Crystal record: TlGaP2 (R3m)

This crystal was modelled from TlInP2 (R3m; itself made from InP by substitution) by replacing In by Ga.

VASP relaxed the cell in PBEsol, with PBE PAW potentials (P, Ga_d, Tl_d), a 450 eV cutoff, Gaussian smearing of 0.1 eV. A copy was also relaxed with the machine-learned potential MACE-MPA-0.

Computing times, on virtual CPUs of a shared server
Method | k-points | One run
PBEsol (VASP) | 11×11×11 | 1.7 min on 1 CPU
MACE-MPA-0 | n/a | under 1 s on 1 CPU
One run is the wall time to compute the 4-atom cell from scratch, at fixed geometry with those k-points, plus any analysis of its bands, orbitals and charges, which differs between methods.

The formation energy's elemental references include orthorhombic P.

The crystal is trigonal (R3m). Its primitive cell in fractional coordinates:
a, b, c = 4.038, 4.038, 7.031 Å; α, β, γ = 106.69°, 106.69°, 60°
P 0.8823 0.8823 0.647
P 0.3688 0.3688 0.1065
Ga 0.0001 0.0001 0.0003
Tl 0.4987 0.4987 0.4962

Tl has 4 P at 2.54 to 2.59 Å; Ga has 4 P at 2.34 to 2.44 Å.

At 0 K, PBEsol finds no imaginary vibration at the zone centre.

Method | Formation energy (eV/atom) | Volume per atom (Å³) | Bulk modulus (GPa) | Highest TO phonon at Γ (cm⁻¹)
PBEsol | −0.042 | 23.42 | n/a | 344
MACE-MPA-0 | −0.072 | 24.17 | 66 | 340

It has no band gap in PBEsol.